Relaxed structures: Sc4NbV3Si4

In Sc4NbV3Si4, every Sc atom was replaced by Ti, Y or Lu. Each began in the structure of Sc4NbV3Si4, and the atoms and the lattice relaxed within its symmetry.

Ti4NbV3Si4 (I-42m), relaxed in PBEsol (our DFT code):
{"group": "I-42m", "cell": {"a": 5.014, "c": 13.936}, "sites": [["Nb", "2b", 0, 0, 0.5], ["Si", "8i", 0.2419, 0.2419, 0.8665], ["Ti", "8i", 0.2463, 0.2463, 0.6812], ["V", "2a", 0, 0, 0], ["V", "4c", 0, 0.5, 0]]}

Ti4NbV3Si4 (I-42m), relaxed in BEEF-vdW (VASP):
{"group": "I-42m", "cell": {"a": 5.067, "c": 14.032}, "sites": [["Nb", "2b", 0, 0, 0.5], ["Si", "8i", 0.2422, 0.2422, 0.8665], ["Ti", "8i", 0.2465, 0.2465, 0.6812], ["V", "2a", 0, 0, 0], ["V", "4c", 0, 0.5, 0]]}

Y4NbV3Si4 (I-42m), spin-polarized, relaxed in PBEsol (our DFT code):
{"group": "I-42m", "cell": {"a": 5.455, "c": 15.208}, "sites": [["Nb", "2b", 0, 0, 0.5], ["Si", "8i", 0.243, 0.243, 0.8869], ["V", "2a", 0, 0, 0], ["V", "4c", 0, 0.5, 0], ["Y", "8i", 0.2474, 0.2474, 0.6749]]}

Y4NbV3Si4 (I-42m), spin-polarized, relaxed in BEEF-vdW (VASP) (doubtful):
{"group": "I-42m", "cell": {"a": 5.519, "c": 15.263}, "sites": [["Nb", "2b", 0, 0, 0.5], ["Si", "8i", 0.2437, 0.2437, 0.8864], ["V", "2a", 0, 0, 0], ["V", "4c", 0, 0.5, 0], ["Y", "8i", 0.248, 0.248, 0.6746]]}

Lu4NbV3Si4 (I-42m), spin-polarized, relaxed in PBEsol (our DFT code):
{"group": "I-42m", "cell": {"a": 5.38, "c": 14.728}, "sites": [["Lu", "8i", 0.2471, 0.2471, 0.676], ["Nb", "2b", 0, 0, 0.5], ["Si", "8i", 0.2429, 0.2429, 0.8812], ["V", "2a", 0, 0, 0], ["V", "4c", 0, 0.5, 0]]}

Lu4NbV3Si4 (I-42m), spin-polarized, relaxed in BEEF-vdW (VASP):
{"group": "I-42m", "cell": {"a": 5.452, "c": 14.887}, "sites": [["Lu", "8i", 0.2476, 0.2476, 0.6755], ["Nb", "2b", 0, 0, 0.5], ["Si", "8i", 0.2436, 0.2436, 0.882], ["V", "2a", 0, 0, 0], ["V", "4c", 0, 0.5, 0]]}

Y4NbV3Si4 (I-42m), held on the lattice of Sc4NbV3Si4, spin-polarized, relaxed in r2SCAN (our DFT code):
{"group": "I-42m", "cell": {"a": 5.32, "c": 14.488}, "sites": [["Nb", "2b", 0, 0, 0.5], ["Si", "8i", 0.2419, 0.2419, 0.8838], ["V", "2a", 0, 0, 0], ["V", "4c", 0, 0.5, 0], ["Y", "8i", 0.2465, 0.2465, 0.6777]]}

Y4NbV3Si4 (I-42m), held on the lattice of Sc4NbV3Si4, spin-polarized, relaxed in PBEsol (our DFT code):
{"group": "I-42m", "cell": {"a": 5.271, "c": 14.342}, "sites": [["Nb", "2b", 0, 0, 0.5], ["Si", "8i", 0.2409, 0.2409, 0.8826], ["V", "2a", 0, 0, 0], ["V", "4c", 0, 0.5, 0], ["Y", "8i", 0.2454, 0.2454, 0.6781]]}

Y4NbV3Si4 (I-42m), held on the lattice of Sc4NbV3Si4, spin-polarized, relaxed in BEEF-vdW (VASP) (doubtful):
{"group": "I-42m", "cell": {"a": 5.331, "c": 14.407}, "sites": [["Nb", "2b", 0, 0, 0.5], ["Si", "8i", 0.2419, 0.2419, 0.8824], ["V", "2a", 0, 0, 0], ["V", "4c", 0, 0.5, 0], ["Y", "8i", 0.2464, 0.2464, 0.6776]]}
